Tetragonal HgSc2S4 from first principles

HgSc2S4 was built from HgGa2S4 (P-42m; itself made from ZnGa2S4 by substitution) by replacing Ga by Sc.

How was it computed?
PBE: plane-wave DFT, gave the structure
HSEsol: hybrid DFT, at the PBE geometry
PET-OMAD-S+D3(BJ): machine-learned potential, relaxed for itself

Computing times, on virtual CPUs of a shared Intel Xeon (Granite Rapids) server
Method | k-points | One run
PBE | 5×5×5 | 39 s on 1 CPU
r2SCAN | 5×5×5 | 26 s on 1 CPU
HSEsol | 3×3×3 | 3.1 min on 1 CPU
PET-OMAD-S+D3(BJ) | n/a | under 1 s on 1 CPU
One run is the wall time to compute the 7-atom cell from scratch, at fixed geometry with those k-points, plus any analysis of its bands, orbitals and charges, which differs between methods.

Spin-orbit coupling is left out of the properties listed below, though the crystal holds Hg. The formation energy's elemental references include the S8 molecule.

Where are the atoms?
The crystal is tetragonal (P-42m). Its primitive cell in POSCAR format:
HgSc2S4
1.0
5.7602 0 0
0 5.7602 0
0 0 5.7106
S Sc Hg
4 2 1
Direct
0.7396 0.7396 0.259
0.2604 0.2604 0.259
0.2604 0.7396 0.741
0.7396 0.2604 0.741
0 0.5 0.5
0.5 0 0.5
0 0 0

Sc has 4 S at 2.46 Å; Hg has 4 S at 2.59 Å.

What is known of its stability?
At 0 K, PBE finds no imaginary vibration at the zone centre, though PET-OMAD-S+D3(BJ) finds a vibration that is very soft or unstable.

What does the calculation predict?
Property | Method and value
Band gap (eV) | PBE gives 1.39, HSEsol gives 2.33
Formation energy (eV/atom) | PBE gives −1.209, PET-OMAD-S+D3(BJ) gives −1.271
Volume per atom (Å³) | PBE gives 27.07, PET-OMAD-S+D3(BJ) gives 23.87
Mean static permittivity | PBE gives 13.5
Bulk modulus (GPa) | PBE gives 27
Harmonic-mean electron mass (m_e) | PBE gives 0.282

In PBE the gap is indirect; the valence edge is mainly S p; the conduction edge is mainly Hg s and Sc d.